Relaxed structures: YOCl

Films of YOCl with (100) faces were cut to different thicknesses. Each has the bulk's composition, and bare surfaces. The in-plane lattice was held at the bulk's, and all atoms relaxed.

The (100) surface of YOCl (P4/nmm), 5.9 Å film, relaxed in PBE (Quantum ESPRESSO):
9
Lattice="3.9098 0 0 0 6.7568 0 0 0 16.9089" pbc="T T F"
Cl 0 3.596 5.574
O 1.955 0.255 6.546
Y 0 1.226 6.551
O 0 0.02 8.454
Cl 1.955 2.888 8.454
Y 1.955 5.822 8.454
O 1.955 0.255 10.362
Y 0 1.226 10.358
Cl 0 3.596 11.334
